Hexagonal TiPdGe from first principles

TiPdGe was derived from TiIrGe (P-6m2) by replacing Ir by Pd.

Method
Our DFT code relaxed the cell in r2SCAN, with our DFT code's soft PAW datasets, plane waves to 500 eV, Gaussian smearing of 0.1 eV. A copy was also relaxed with PBEsol (our DFT code).

Computing times, on virtual CPUs of a shared AMD EPYC server
Method | k-points | One run
r2SCAN (our DFT code) | 11×11×14 | 40 s on 1 CPU
PBEsol (our DFT code) | 11×11×14 | 23 s on 1 CPU
OFR2 (VASP) | 11×11×14 | not given
TPSS (VASP) | 11×11×14 | not given
HSE06 (our DFT code) | 9×9×11 | 28 s on 4 CPUs
HISS+SOC (our DFT code) | 9×9×11 | 85 s on 12 CPUs
RPA@r2SCAN (VASP) | n/a | not given
One run is the wall time to compute the 3-atom cell from scratch, at fixed geometry with those k-points, plus any analysis of its bands, orbitals and charges, which differs between methods. The RPA's time for a cell covers about twenty starts of its program, on the primitive cell and several k-meshes, which count as one run.

The plasma energy is the unscreened one, from the bands' slopes on the Fermi surface, which was sampled on a fine grid of its own, and not on the k-mesh. It is not the plasmon's energy, which is shifted by transitions between bands. Among metals that have been measured, Drude fits to optical data mostly come within 10% of such values for simple and noble metals. They are up to about 40% lower for transition metals and their compounds, and lower still for strongly correlated ones. The mean over directions is a root mean square, and can be far from the value in any one direction: here the values in the basal plane and along c differ by a factor of up to 1.9. The resistivity is only the part that phonons cause in a perfect, ordered crystal, by the Boltzmann equation with harmonic phonons and no thermal expansion. In tests, half of 74 compounds measured 1.1 to 2 times r2SCAN's value, or 1.2 to 2.1 times PBEsol's, in part from their defects. A quarter measured more, carbides often several times as much, and a few about a third less than was computed. The mean over directions is the inverse of the mean conductivity, and is near a polycrystal's value.

Structure
The crystal is hexagonal (P-6m2). Its primitive cell in extended XYZ format, in Å:
3
Lattice="4.283 0 0 -2.1415 3.7092 0 0 0 2.8969" pbc="T T T"
Ti 0 0 0
Ge 2.141 1.236 1.448
Pd 0 2.473 1.448

Properties
Property | r2SCAN | PBEsol
Formation energy (eV/atom) | −0.657 | −0.710
Volume per atom (Å³) | 15.34 | 15.04
Resistivity from phonons at 300 K (mean over directions), in μΩ cm | 25.2 | 27.7
Drude plasma energy (mean over directions), in eV | 3.76 | 3.68

It has no band gap in r2SCAN, and the states at the Fermi level are mainly Ti d. It has none in HSE06 or HISS+SOC either.

Experiment
A sample of this composition has been made, with a cell that fits P-62m (Demchyna et al., 2006).

Stability
At 0 K, r2SCAN finds no imaginary vibration in a supercell of 240 atoms, though the machine-learned potential SevenNet-l3i5 finds it unstable against strain. The RPA's numerical error is about 5 meV per atom in a crystal with a clear gap and 15 in one without, or at times three times that, so it doesn't resolve smaller differences. In RPA@r2SCAN (VASP), at the r2SCAN geometry, this crystal's formation energy from the elements is −0.667 eV/atom.